Relaxed structures: Zn6SSe5

Films of Zn6SSe5 with (010) faces were cut to different thicknesses. Each has the bulk's composition, and bare surfaces. Indices refer to the conventional cell of the ordered crystal (Cm). On the cubic axes of the simpler crystal in which S and Se aren't told apart, (010) is of the type {110}. The in-plane lattice was held at the bulk's, and all atoms relaxed.

Zn6SSe5 (Cm), relaxed in PBE (VASP):
{"group": "Cm", "cell": {"a": 6.965, "b": 12.067, "c": 6.966, "beta": 109.45}, "sites": [["S", "2a", 0.4588, 0, 0.375], ["Se", "2a", 0.4593, 0.5, 0.8744], ["Se", "4b", 0.4577, 0.165, 0.8744], ["Se", "4b", 0.4582, 0.3327, 0.3757], ["Zn", "2a", 0.322, 0.5, 0.4959], ["Zn", "2a", 0.3377, 0, 0.0128], ["Zn", "4b", 0.3334, 0.3331, 0.9994], ["Zn", "4b", 0.3368, 0.1603, 0.4964]]}

The (010) surface of Zn6SSe5 (Cm), 6.0 Å film, relaxed in PBE (VASP):
12
Lattice="6.966 0 0 -2.3191 6.5673 0 0 0 17.0369" pbc="T T F"
Se 0.803 0.272 6.361
Se 3.108 3.53 6.361
Zn 5.233 4.51 6.912
Zn 2.949 1.199 6.981
S 4.393 0.178 8.518
Zn -0.269 0.936 8.518
Se -0.239 3.454 8.518
Zn 2.126 4.32 8.518
Zn 2.949 1.199 10.055
Zn 5.233 4.51 10.125
Se 0.803 0.272 10.676
Se 3.108 3.53 10.676

The (010) surface of Zn6SSe5 (Cm), 12.1 Å film, relaxed in PBE (VASP):
24
Lattice="6.966 0 0 -2.3191 6.5673 0 0 0 23.0706" pbc="T T F"
Se 0.769 0.298 6.324
Se 3.069 3.555 6.352
Zn 5.158 4.567 6.981
Zn 2.864 1.252 7.07
Zn 6.585 1.012 8.383
Zn 2.018 4.398 8.414
S 4.328 0.224 8.548
Se -0.308 3.502 8.549
Se 0.833 0.238 10.454
Zn 3.201 1.019 10.512
Se 3.153 3.516 10.498
Zn -1.471 4.331 10.591
Zn -0.311 1.047 12.48
Se 4.312 0.232 12.572
Se -0.327 3.521 12.616
Zn 2.041 4.303 12.559
Se 0.851 0.218 14.521
S 3.168 3.507 14.523
Zn 3.178 1.114 14.656
Zn 5.426 4.296 14.687
Zn 1.704 4.536 16.001
Zn 6.317 1.283 16.089
Se 4.229 0.271 16.719
Se -0.391 3.582 16.746

The (010) surface of Zn6SSe5 (Cm), 18.1 Å film, relaxed in PBE (VASP):
36
Lattice="6.966 0 0 -2.3191 6.5673 0 0 0 29.1042" pbc="T T F"
Se 0.746 0.315 6.324
Se 3.044 3.572 6.356
Zn 5.138 4.581 6.97
Zn 2.843 1.267 7.066
Zn 6.566 1.024 8.388
Zn 2.002 4.409 8.428
S 4.307 0.237 8.542
Se -0.327 3.515 8.532
Se 0.806 0.257 10.467
Zn 3.174 1.037 10.493
Se 3.125 3.533 10.517
Zn -1.502 4.351 10.554
Se 4.3 0.239 12.547
Zn -0.332 1.063 12.518
Se -0.338 3.531 12.567
Zn 2.02 4.316 12.607
Se 0.819 0.243 14.552
Zn 3.139 1.143 14.552
S 3.141 3.525 14.552
Zn 5.383 4.325 14.552
Se -0.338 3.531 16.537
Zn 2.02 4.316 16.497
Se 4.3 0.239 16.557
Zn -0.332 1.063 16.586
Zn -1.502 4.351 18.55
Se 0.806 0.257 18.637
Zn 3.174 1.037 18.611
Se 3.125 3.533 18.587
S 4.307 0.237 20.562
Se -0.327 3.515 20.573
Zn 6.566 1.024 20.717
Zn 2.002 4.409 20.677
Zn 2.843 1.267 22.039
Zn 5.138 4.581 22.134
Se 3.044 3.572 22.748
Se 0.746 0.315 22.78
